Magnetic moments of La3Co4In4 (C2/m)

The starting structure is that of Tm3Cu4Sn4 (C2/m), with Cu replaced by Co, Tm replaced by La, and Sn replaced by In.

Method
VASP relaxed the atoms and the lattice in PBE, with PBE PAW potentials (Co, In_d, La), a 520 eV cutoff, Gaussian smearing of 0.1 eV and 6×4×2 k-points along the computed cell's own vectors. The spins are collinear and spin–orbit coupling is left out, so no moment has an orbital part. An atom's moment is the part within a sphere round it, so the atoms' moments needn't add up to the cell's. In a test, such moments on V to Ni lay typically 0.2 to 0.4 μB from measured ordered moments. In a test, a search of spin orders like the one below ended with antiparallel spins for three in four known antiferromagnets, and with parallel ones for seven in eight ferromagnets.

Computing times, on virtual CPUs of a shared server
Method | k-points | Work | Runs | Total CPU time
PBE (VASP) | 6×4×2 | 1 cell of 22 atoms, relaxed | 9 | 22 h
A total includes any relaxation, mostly from another method's geometry, and further runs for band edges, spin states, other properties or references, whose cells and meshes can differ.

The PBE formation energy is against the pure elements, each relaxed by the same method, and has no fitted corrections. In a test on known compounds, such values lay typically 0.05 eV per atom from measured enthalpies, and over 0.18 in one case of ten. It doesn't show whether the crystal is stable against other compounds.

Structure
The crystal is monoclinic (C2/m). Its 22-atom cell in POSCAR format:
La3Co4In4
1.0
0 4.792 0
-2.2941 0 6.2828
13.167 0 7.5645
Co In La
8 8 6
Direct
0.5 0.6976 0.2024
0 0.8024 0.2976
0.5 0.3994 0.1363
0 0.1006 0.3637
0 0.1976 0.7024
0.5 0.3024 0.7976
0 0.8994 0.6363
0.5 0.6006 0.8637
0.5 0.0389 0.2813
0 0.4611 0.2187
0 0.7156 0.4789
0.5 0.7844 0.0211
0 0.5389 0.7813
0.5 0.9611 0.7187
0.5 0.2156 0.9789
0 0.2844 0.5211
0 0.5 0
0.5 0.4889 0.3628
0 0.0111 0.1372
0.5 0 0.5
0 0.9889 0.8628
0.5 0.5111 0.6372

Spin moments in μB, in the same order of atoms:
PBE: 0.95 0.95 1.15 1.15 −0.95 −0.95 −1.15 −1.15 −0.04 −0.04 0.00 0.00 0.04 0.04 0.00 0.00 0.00 −0.09 −0.09 0.00 0.09 0.09

Results
Net spin moment of the 22-atom cell: PBE gives 0.00 μB
Formation energy: PBE gives −0.136 eV/atom
Volume: PBE gives 21.80 Å³ per atom

In PBE the state given has antiparallel spins that cancel, and no gap or one of under 0.1 eV. Its spins started with sizes of 2.5 μB on Co. The cell was doubled to hold this order. The crystal was first relaxed from a start with parallel spins, and two other patterns of signs were then tried at that geometry. The lower lay 12 meV per atom of Co below the first state, so it was relaxed in its turn and is the one given. The first had parallel spins, with a net moment of 7.04 μB for this cell. An order that wasn't tried may lie lower. The relaxation kept the symmetry of the atoms and their starting spins. Any distortions of under 0.02 Å were then averaged out.